Relaxed structures: MgZnO2

Hydrostatic pressure was applied to MgZnO2. The atoms and the lattice relaxed at each pressure.

MgZnO2 (Cmmm), relaxed in LDA (SIESTA):
{"group": "Cmmm", "cell": {"a": 7.65, "b": 7.723, "c": 3.263}, "sites": [["Mg", "4j", 0, 0.1837, 0.5], ["O", "4h", 0.1825, 0, 0.5], ["O", "4i", 0, 0.3168, 0], ["Zn", "4g", 0.1817, 0.5, 0]]}

MgZnO2 (Cmmm), at 1.5 GPa, relaxed in r2SCAN (VASP):
{"group": "Cmmm", "cell": {"a": 7.727, "b": 7.737, "c": 3.266}, "sites": [["Mg", "4j", 0, 0.1815, 0.5], ["O", "4h", 0.1817, 0, 0.5], ["O", "4i", 0, 0.3141, 0], ["Zn", "4g", 0.1805, 0.5, 0]]}

MgZnO2 (Cmmm), at 1.5 GPa, relaxed in PBEsol (VASP):
{"group": "Cmmm", "cell": {"a": 7.709, "b": 7.754, "c": 3.275}, "sites": [["Mg", "4j", 0, 0.1826, 0.5], ["O", "4h", 0.1821, 0, 0.5], ["O", "4i", 0, 0.315, 0], ["Zn", "4g", 0.181, 0.5, 0]]}

MgZnO2 (Cmmm), at 1.5 GPa, relaxed in LDA (SIESTA):
{"group": "Cmmm", "cell": {"a": 7.604, "b": 7.672, "c": 3.265}, "sites": [["Mg", "4j", 0, 0.1841, 0.5], ["O", "4h", 0.183, 0, 0.5], ["O", "4i", 0, 0.316, 0], ["Zn", "4g", 0.1823, 0.5, 0]]}

MgZnO2 (Cmmm), at 3 GPa, relaxed in r2SCAN (VASP):
{"group": "Cmmm", "cell": {"a": 7.687, "b": 7.694, "c": 3.264}, "sites": [["Mg", "4j", 0, 0.182, 0.5], ["O", "4h", 0.1819, 0, 0.5], ["O", "4i", 0, 0.3138, 0], ["Zn", "4g", 0.1813, 0.5, 0]]}

MgZnO2 (Cmmm), at 3 GPa, relaxed in PBEsol (VASP):
{"group": "Cmmm", "cell": {"a": 7.663, "b": 7.706, "c": 3.275}, "sites": [["Mg", "4j", 0, 0.1829, 0.5], ["O", "4h", 0.1826, 0, 0.5], ["O", "4i", 0, 0.3143, 0], ["Zn", "4g", 0.1815, 0.5, 0]]}

MgZnO2 (Cmmm), at 3 GPa, relaxed in LDA (SIESTA):
{"group": "Cmmm", "cell": {"a": 7.557, "b": 7.618, "c": 3.27}, "sites": [["Mg", "4j", 0, 0.1846, 0.5], ["O", "4h", 0.1837, 0, 0.5], ["O", "4i", 0, 0.3152, 0], ["Zn", "4g", 0.183, 0.5, 0]]}

MgZnO2 (Cmmm), at 4.5 GPa, relaxed in r2SCAN (VASP):
{"group": "Cmmm", "cell": {"a": 7.647, "b": 7.65, "c": 3.264}, "sites": [["Mg", "4j", 0, 0.1823, 0.5], ["O", "4h", 0.1823, 0, 0.5], ["O", "4i", 0, 0.3132, 0], ["Zn", "4g", 0.1817, 0.5, 0]]}

MgZnO2 (Cmmm), at 4.5 GPa, relaxed in PBEsol (VASP):
{"group": "Cmmm", "cell": {"a": 7.617, "b": 7.657, "c": 3.277}, "sites": [["Mg", "4j", 0, 0.1834, 0.5], ["O", "4h", 0.1831, 0, 0.5], ["O", "4i", 0, 0.3136, 0], ["Zn", "4g", 0.1821, 0.5, 0]]}

MgZnO2 (Cmmm), at 4.5 GPa, relaxed in LDA (SIESTA):
{"group": "Cmmm", "cell": {"a": 7.505, "b": 7.558, "c": 3.279}, "sites": [["Mg", "4j", 0, 0.1853, 0.5], ["O", "4h", 0.1845, 0, 0.5], ["O", "4i", 0, 0.3141, 0], ["Zn", "4g", 0.1838, 0.5, 0]]}
